Relaxed structures: In4Al2NAs5

Biaxial strain was applied to In4Al2NAs5 in the (0001) plane. Positive strain is tensile. Indices refer to the conventional cell of the ordered crystal (P3m1). The atoms and the rest of the lattice relaxed, so that the only stress is the imposed one.

In4Al2NAs5 (P3m1), relaxed in N12 (VASP):
{"group": "P3m1", "cell": {"a": 4.065, "c": 19.933}, "sites": [["Al", "1a", 0, 0, 0.1914], ["Al", "1c", "2/3", "1/3", 0.6613], ["As", "1a", 0, 0, 0.6231], ["As", "1a", 0, 0, 0.9661], ["As", "1c", "2/3", "1/3", 0.1491], ["As", "1c", "2/3", "1/3", 0.4405], ["As", "1c", "2/3", "1/3", 0.7837], ["In", "1a", 0, 0, 0.491], ["In", "1a", 0, 0, 0.8351], ["In", "1c", "2/3", "1/3", 0.0174], ["In", "1c", "2/3", "1/3", 0.3087], ["N", "1a", 0, 0, 0.2837]]}

In4Al2NAs5 (P3m1), -1% biaxial strain in the (0001) plane, relaxed in r2SCAN (VASP):
{"group": "P3m1", "cell": {"a": 4.046, "c": 20.193}, "sites": [["Al", "1a", 0, 0, 0.1909], ["Al", "1c", "2/3", "1/3", 0.6619], ["As", "1a", 0, 0, 0.6227], ["As", "1a", 0, 0, 0.9655], ["As", "1c", "2/3", "1/3", 0.1482], ["As", "1c", "2/3", "1/3", 0.44], ["As", "1c", "2/3", "1/3", 0.7834], ["In", "1a", 0, 0, 0.4918], ["In", "1a", 0, 0, 0.836], ["In", "1c", "2/3", "1/3", 0.018], ["In", "1c", "2/3", "1/3", 0.3096], ["N", "1a", 0, 0, 0.2831]]}

In4Al2NAs5 (P3m1), -1% biaxial strain in the (0001) plane, relaxed in PBEsol (VASP):
{"group": "P3m1", "cell": {"a": 4.038, "c": 20.16}, "sites": [["Al", "1a", 0, 0, 0.191], ["Al", "1c", "2/3", "1/3", 0.6617], ["As", "1a", 0, 0, 0.6222], ["As", "1a", 0, 0, 0.9656], ["As", "1c", "2/3", "1/3", 0.1481], ["As", "1c", "2/3", "1/3", 0.4398], ["As", "1c", "2/3", "1/3", 0.7836], ["In", "1a", 0, 0, 0.4916], ["In", "1a", 0, 0, 0.8362], ["In", "1c", "2/3", "1/3", 0.0181], ["In", "1c", "2/3", "1/3", 0.3094], ["N", "1a", 0, 0, 0.2838]]}

In4Al2NAs5 (P3m1), -1% biaxial strain in the (0001) plane, relaxed in N12 (VASP):
{"group": "P3m1", "cell": {"a": 4.024, "c": 20.039}, "sites": [["Al", "1a", 0, 0, 0.1915], ["Al", "1c", "2/3", "1/3", 0.6616], ["As", "1a", 0, 0, 0.6227], ["As", "1a", 0, 0, 0.9656], ["As", "1c", "2/3", "1/3", 0.1487], ["As", "1c", "2/3", "1/3", 0.44], ["As", "1c", "2/3", "1/3", 0.7832], ["In", "1a", 0, 0, 0.4916], ["In", "1a", 0, 0, 0.8356], ["In", "1c", "2/3", "1/3", 0.018], ["In", "1c", "2/3", "1/3", 0.3091], ["N", "1a", 0, 0, 0.2835]]}

In4Al2NAs5 (P3m1), -2% biaxial strain in the (0001) plane, relaxed in r2SCAN (VASP):
{"group": "P3m1", "cell": {"a": 4.005, "c": 20.302}, "sites": [["Al", "1a", 0, 0, 0.191], ["Al", "1c", "2/3", "1/3", 0.6622], ["As", "1a", 0, 0, 0.6223], ["As", "1a", 0, 0, 0.965], ["As", "1c", "2/3", "1/3", 0.1478], ["As", "1c", "2/3", "1/3", 0.4395], ["As", "1c", "2/3", "1/3", 0.7828], ["In", "1a", 0, 0, 0.4924], ["In", "1a", 0, 0, 0.8365], ["In", "1c", "2/3", "1/3", 0.0186], ["In", "1c", "2/3", "1/3", 0.31], ["N", "1a", 0, 0, 0.2828]]}

In4Al2NAs5 (P3m1), -2% biaxial strain in the (0001) plane, relaxed in PBEsol (VASP):
{"group": "P3m1", "cell": {"a": 3.998, "c": 20.291}, "sites": [["Al", "1a", 0, 0, 0.1913], ["Al", "1c", "2/3", "1/3", 0.662], ["As", "1a", 0, 0, 0.6218], ["As", "1a", 0, 0, 0.965], ["As", "1c", "2/3", "1/3", 0.1476], ["As", "1c", "2/3", "1/3", 0.4392], ["As", "1c", "2/3", "1/3", 0.783], ["In", "1a", 0, 0, 0.4923], ["In", "1a", 0, 0, 0.8368], ["In", "1c", "2/3", "1/3", 0.0188], ["In", "1c", "2/3", "1/3", 0.3096], ["N", "1a", 0, 0, 0.2835]]}

In4Al2NAs5 (P3m1), -2% biaxial strain in the (0001) plane, relaxed in N12 (VASP):
{"group": "P3m1", "cell": {"a": 3.984, "c": 20.15}, "sites": [["Al", "1a", 0, 0, 0.1916], ["Al", "1c", "2/3", "1/3", 0.6619], ["As", "1a", 0, 0, 0.6223], ["As", "1a", 0, 0, 0.9652], ["As", "1c", "2/3", "1/3", 0.1483], ["As", "1c", "2/3", "1/3", 0.4394], ["As", "1c", "2/3", "1/3", 0.7826], ["In", "1a", 0, 0, 0.4922], ["In", "1a", 0, 0, 0.8362], ["In", "1c", "2/3", "1/3", 0.0187], ["In", "1c", "2/3", "1/3", 0.3094], ["N", "1a", 0, 0, 0.2832]]}

In4Al2NAs5 (P3m1), -3% biaxial strain in the (0001) plane, relaxed in r2SCAN (VASP):
{"group": "P3m1", "cell": {"a": 3.965, "c": 20.413}, "sites": [["Al", "1a", 0, 0, 0.1911], ["Al", "1c", "2/3", "1/3", 0.6626], ["As", "1a", 0, 0, 0.6219], ["As", "1a", 0, 0, 0.9646], ["As", "1c", "2/3", "1/3", 0.1474], ["As", "1c", "2/3", "1/3", 0.439], ["As", "1c", "2/3", "1/3", 0.7823], ["In", "1a", 0, 0, 0.493], ["In", "1a", 0, 0, 0.837], ["In", "1c", "2/3", "1/3", 0.0192], ["In", "1c", "2/3", "1/3", 0.3103], ["N", "1a", 0, 0, 0.2826]]}

In4Al2NAs5 (P3m1), -3% biaxial strain in the (0001) plane, relaxed in PBEsol (VASP):
{"group": "P3m1", "cell": {"a": 3.957, "c": 20.432}, "sites": [["Al", "1a", 0, 0, 0.1915], ["Al", "1c", "2/3", "1/3", 0.6625], ["As", "1a", 0, 0, 0.6214], ["As", "1a", 0, 0, 0.9645], ["As", "1c", "2/3", "1/3", 0.1472], ["As", "1c", "2/3", "1/3", 0.4386], ["As", "1c", "2/3", "1/3", 0.7825], ["In", "1a", 0, 0, 0.493], ["In", "1a", 0, 0, 0.8375], ["In", "1c", "2/3", "1/3", 0.0197], ["In", "1c", "2/3", "1/3", 0.3096], ["N", "1a", 0, 0, 0.2832]]}

In4Al2NAs5 (P3m1), -3% biaxial strain in the (0001) plane, relaxed in N12 (VASP):
{"group": "P3m1", "cell": {"a": 3.943, "c": 20.271}, "sites": [["Al", "1a", 0, 0, 0.1917], ["Al", "1c", "2/3", "1/3", 0.6626], ["As", "1a", 0, 0, 0.622], ["As", "1a", 0, 0, 0.9647], ["As", "1c", "2/3", "1/3", 0.1477], ["As", "1c", "2/3", "1/3", 0.4387], ["As", "1c", "2/3", "1/3", 0.7823], ["In", "1a", 0, 0, 0.4928], ["In", "1a", 0, 0, 0.8369], ["In", "1c", "2/3", "1/3", 0.0193], ["In", "1c", "2/3", "1/3", 0.3095], ["N", "1a", 0, 0, 0.2828]]}

In4Al2NAs5 (P3m1), -3% biaxial strain in the (0001) plane, other dimensions held, relaxed in r2SCAN (VASP):
{"group": "P3m1", "cell": {"a": 3.965, "c": 20.086}, "sites": [["Al", "1a", 0, 0, 0.191], ["Al", "1c", "2/3", "1/3", 0.662], ["As", "1a", 0, 0, 0.6223], ["As", "1a", 0, 0, 0.9648], ["As", "1c", "2/3", "1/3", 0.1477], ["As", "1c", "2/3", "1/3", 0.4393], ["As", "1c", "2/3", "1/3", 0.7825], ["In", "1a", 0, 0, 0.4927], ["In", "1a", 0, 0, 0.8366], ["In", "1c", "2/3", "1/3", 0.0188], ["In", "1c", "2/3", "1/3", 0.31], ["N", "1a", 0, 0, 0.2833]]}

In4Al2NAs5 (P3m1), -3% biaxial strain in the (0001) plane, other dimensions held, relaxed in PBEsol (VASP):
{"group": "P3m1", "cell": {"a": 3.957, "c": 20.046}, "sites": [["Al", "1a", 0, 0, 0.1912], ["Al", "1c", "2/3", "1/3", 0.6618], ["As", "1a", 0, 0, 0.6218], ["As", "1a", 0, 0, 0.9649], ["As", "1c", "2/3", "1/3", 0.1476], ["As", "1c", "2/3", "1/3", 0.439], ["As", "1c", "2/3", "1/3", 0.7827], ["In", "1a", 0, 0, 0.4925], ["In", "1a", 0, 0, 0.8369], ["In", "1c", "2/3", "1/3", 0.0189], ["In", "1c", "2/3", "1/3", 0.3096], ["N", "1a", 0, 0, 0.2841]]}

In4Al2NAs5 (P3m1), -3% biaxial strain in the (0001) plane, other dimensions held, relaxed in N12 (VASP):
{"group": "P3m1", "cell": {"a": 3.943, "c": 19.932}, "sites": [["Al", "1a", 0, 0, 0.1915], ["Al", "1c", "2/3", "1/3", 0.6618], ["As", "1a", 0, 0, 0.6224], ["As", "1a", 0, 0, 0.965], ["As", "1c", "2/3", "1/3", 0.1481], ["As", "1c", "2/3", "1/3", 0.4392], ["As", "1c", "2/3", "1/3", 0.7823], ["In", "1a", 0, 0, 0.4925], ["In", "1a", 0, 0, 0.8363], ["In", "1c", "2/3", "1/3", 0.0188], ["In", "1c", "2/3", "1/3", 0.3094], ["N", "1a", 0, 0, 0.2836]]}
